Computed properties of YTiNbIr2 (I-4m2)

The starting structure is a calculated one from the Alexandria database (agm005017501).

We optimised the atoms and lattice with plane-wave r2SCAN in our DFT code, keeping the symmetry. For comparison we relaxed it with PBEsol (our DFT code).

Computing times, on virtual CPUs of a shared AMD EPYC server
Method | k-points | One run
r2SCAN (our DFT code) | 8×8×8 | 46 s on 1 CPU
PBEsol (our DFT code) | 8×8×8 | 33 s on 1 CPU
r2SCAN+D3(BJ)-ATM (our DFT code) | 8×8×8 | 39 s on 1 CPU
MS-B86bl (VASP) | 8×8×8 | not given
HSE06 (our DFT code) | 7×7×7 | 52 s on 4 CPUs
HSE12 (our DFT code) | 7×7×7 | 71 s on 4 CPUs
PBEsol+DMFT (w2dynamics) | 10×10×10 | not given
One run is the wall time to compute the 5-atom cell from scratch, at fixed geometry with those k-points, plus any analysis of its bands, orbitals and charges, which differs between methods. DMFT's k-points and times are for primitive cells, which can have fewer atoms, and one run covers its bands and all the iterations of its loop.

The plasma energy is the unscreened one, from the bands' slopes on the Fermi surface, which was sampled on a fine grid of its own, and not on the k-mesh. It is not the plasmon's energy, which is shifted by transitions between bands. Among metals that have been measured, Drude fits to optical data mostly come within 10% of such values for simple and noble metals. They are up to about 40% lower for transition metals and their compounds, and lower still for strongly correlated ones. The mean over directions is a root mean square. Spin-orbit coupling can matter with Ir: in tests on metals with 5d elements, it lowered the plasma energy by 5% typically and 17% at most. The resistivity is only the part that phonons cause in a perfect, ordered crystal, by the Boltzmann equation with harmonic phonons and no thermal expansion. In tests, half of 74 compounds measured 1.1 to 2 times r2SCAN's value, or 1.2 to 2.1 times PBEsol's, in part from their defects. A quarter measured more, carbides often several times as much, and a few about a third less than was computed. Spin-orbit coupling is left out, and can matter with Ir: in tests with Ta, W, Re, Ir and Pt, leaving it out put the resistivity 4 to 36% low. The mean over directions is the inverse of the mean conductivity, and is near a polycrystal's value.

The crystal is tetragonal (I-4m2). Its primitive cell in extended XYZ format, in Å:
5
Lattice="-4.3495 0 0 0 4.3495 0 2.1747 -2.1747 -5.242" pbc="T T T"
Ti 0 2.175 -2.621
Y 0 0 0
Nb -2.175 0 -2.621
Ir -2.175 2.175 -1.28
Ir 0 0 -3.962

Property | Method and value
Formation energy (eV/atom) | r2SCAN gives −0.806, PBEsol gives −0.665
Volume per atom (Å³) | r2SCAN gives 19.83, PBEsol gives 19.42
Resistivity from phonons at 300 K (mean over directions), in μΩ cm | r2SCAN gives 26.5, PBEsol gives 24.0
Drude plasma energy (mean over directions), in eV | r2SCAN gives 3.73, PBEsol gives 3.76

It has no band gap in r2SCAN. It has none in HSE06 or HSE12 either. Dynamical mean-field theory (PBEsol+DMFT in w2dynamics; U = 3 eV and J = 0.48 eV on Nb d; U = 3.7 eV and J = 0.57 eV on Ti d) describes the paramagnet at 600 K. Such results depend on U and J. The paramagnet is a Fermi liquid. It has a mass enhancement of 1.1 and no large unscreened d moment.

At 0 K, r2SCAN finds no imaginary vibration in a supercell of 135 atoms.